Crystal record: MnFe8Ru3Pd4 (P4mm)

MnFe8Ru3Pd4 was derived from MnFe8Co3Ni4 (P4mm; itself made from NiFe by substitution) by replacing Ni by Pd, then replacing Co by Ru.

How was it computed?
Structure relaxed by PBEsol in a DFT program. Relaxed separately: the machine-learned potential MACE-MPA-0.

Computing times, on virtual CPUs of a shared AMD EPYC server
Method | k-points | One run
PBEsol | 11×11×1 | 1.8 min on 1 CPU
MACE-MPA-0 | n/a | under 1 s on 1 CPU
One run is the wall time to compute the 16-atom cell from scratch, at fixed geometry with those k-points, plus any analysis of its bands, orbitals and charges, which differs between methods.

PBEsol: This metal's phonons change too much with the k-mesh or smearing to give. The formation energy's elemental references include antiferromagnetic fcc Mn. Bulk MnFe8Ru3Pd4 was computed with parallel spins. At its relaxed geometry under PBEsol, the lower of two antiparallel starts ends within 15 meV per magnetic atom, so the true order is left open.

Where are the atoms?
The crystal is tetragonal (P4mm). Its primitive cell in POSCAR format:
MnFe8Ru3Pd4
1.0
2.5987 0 0
0 2.5987 0
0 0 29.1945
Mn Fe Ru Pd
1 8 3 4
Direct
0.5 0.5 0.3161
0 0 0.9985
0 0 0.129
0 0 0.2594
0 0 0.3723
0 0 0.4942
0 0 0.6245
0 0 0.7463
0 0 0.8767
0.5 0.5 0.4316
0.5 0.5 0.6854
0.5 0.5 0.9374
0.5 0.5 0.0636
0.5 0.5 0.1942
0.5 0.5 0.5592
0.5 0.5 0.8115

What does the calculation predict?
Property | Method and value
Formation energy (eV/atom) | MACE-MPA-0 gives 0.067
Volume per atom (Å³) | MACE-MPA-0 gives 13.28
Bulk modulus (GPa) | MACE-MPA-0 gives 151

r2SCAN in a DFT program has no result, as it relaxes the crystal to another structure. The hybrid HSE06 in a DFT program has no result, as it relaxes the crystal to another structure.

What is known of its stability?
At 0 K, PBEsol finds no imaginary vibration at the zone centre. In PBEsol it is unstable against its elements.